Relaxed structures: Zn3SSe2

In Zn3SSe2, every Zn atom was replaced by Mg or Cd. Each began in the structure of Zn3SSe2, and the atoms and the lattice relaxed within its symmetry.

Zn3SSe2 (Imm2), relaxed in PBE (VASP):
{"group": "Imm2", "cell": {"a": 3.988, "b": 11.967, "c": 5.634}, "sites": [["S", "2b", 0, 0.5, 0.7484], ["Se", "4d", 0, 0.1656, 0.751], ["Zn", "2a", 0, 0, 0.0155], ["Zn", "4d", 0, 0.3395, 0.9921]]}

Mg3SSe2 (Imm2), relaxed in PBE (VASP):
{"group": "Imm2", "cell": {"a": 4.165, "b": 12.504, "c": 5.885}, "sites": [["Mg", "2a", 0, 0, 0.0161], ["Mg", "4d", 0, 0.3391, 0.9918], ["S", "2b", 0, 0.5, 0.7482], ["Se", "4d", 0, 0.1654, 0.7511]]}

Cd3SSe2 (Imm2), relaxed in PBE (VASP):
{"group": "Imm2", "cell": {"a": 4.321, "b": 12.968, "c": 6.108}, "sites": [["Cd", "2a", 0, 0, 0.986], ["Cd", "4d", 0, 0.3386, 0.0072], ["S", "2b", 0, 0.5, 0.252], ["Se", "4d", 0, 0.1656, 0.2488]]}
